Crystal record: HfZrSi (P63/mmc)

HfZrSi was modelled from HfZrAl (P63/mmc) by replacing Al by Si.

r2SCAN: meta-GGA DFT (our DFT code), gave the structure
HSE06: hybrid DFT (our DFT code), relaxed for itself

Computing times, on virtual CPUs of a shared AMD EPYC server
Method | k-points | One run
r2SCAN (our DFT code) | 9×9×7 | 47 s on 1 CPU
r2SCAN+rVV10 (VASP) | 9×9×7 | not given
HSE06 (our DFT code) | 7×7×6 | 56 s on 4 CPUs
One run is the wall time to compute the 6-atom cell from scratch, at fixed geometry with those k-points, plus any analysis of its bands, orbitals and charges, which differs between methods.

The plasma energy is the unscreened one, from the bands' slopes on the Fermi surface, which was sampled on a fine grid of its own, and not on the k-mesh. It is not the plasmon's energy, which is shifted by transitions between bands. Among metals that have been measured, Drude fits to optical data mostly come within 10% of such values for simple and noble metals. They are up to about 40% lower for transition metals and their compounds, and lower still for strongly correlated ones. The mean over directions is a root mean square, and can be far from the value in any one direction: here the values in the basal plane and along c differ by a factor of up to 1.9. Spin-orbit coupling can matter with Hf: in tests on metals with 5d elements, it lowered the plasma energy by 5% typically and 17% at most. The resistivity is only the part that phonons cause in a perfect, ordered crystal, by the Boltzmann equation with harmonic phonons and no thermal expansion. In tests, half of 74 compounds measured 1.1 to 2 times r2SCAN's value, or 1.2 to 2.1 times PBEsol's, in part from their defects. A quarter measured more, carbides often several times as much, and a few about a third less than was computed. Spin-orbit coupling is left out, and can matter with Hf: in tests with Ta, W, Re, Ir and Pt, leaving it out put the resistivity 4 to 36% low. The mean over directions is the inverse of the mean conductivity, and is near a polycrystal's value. HSE06 tends to make a metal's bands too wide and its moments too large, so a GGA is often nearer to measurement.

The crystal is hexagonal (P63/mmc). Its primitive cell in extended XYZ format, in Å:
6
Lattice="4.7506 0 0 -2.3753 4.1142 0 0 0 5.6831" pbc="T T T"
Si 0 2.743 4.262
Si 2.375 1.371 1.421
Zr 0 0 0
Zr 0 0 2.842
Hf 0 2.743 1.421
Hf 2.375 1.371 4.262

At 0 K, r2SCAN finds no imaginary vibration in a supercell of 108 atoms.

Formation energy (eV/atom): r2SCAN gives −0.580, HSE06 gives −0.586
Volume per atom (Å³): r2SCAN gives 18.51, HSE06 gives 18.49
Resistivity from phonons at 300 K (mean over directions), in μΩ cm: r2SCAN gives 33.8
Drude plasma energy (mean over directions), in eV: r2SCAN gives 2.47

It has no band gap in r2SCAN, and the states at the Fermi level are mainly Zr d and Hf d. It has none in HSE06 either.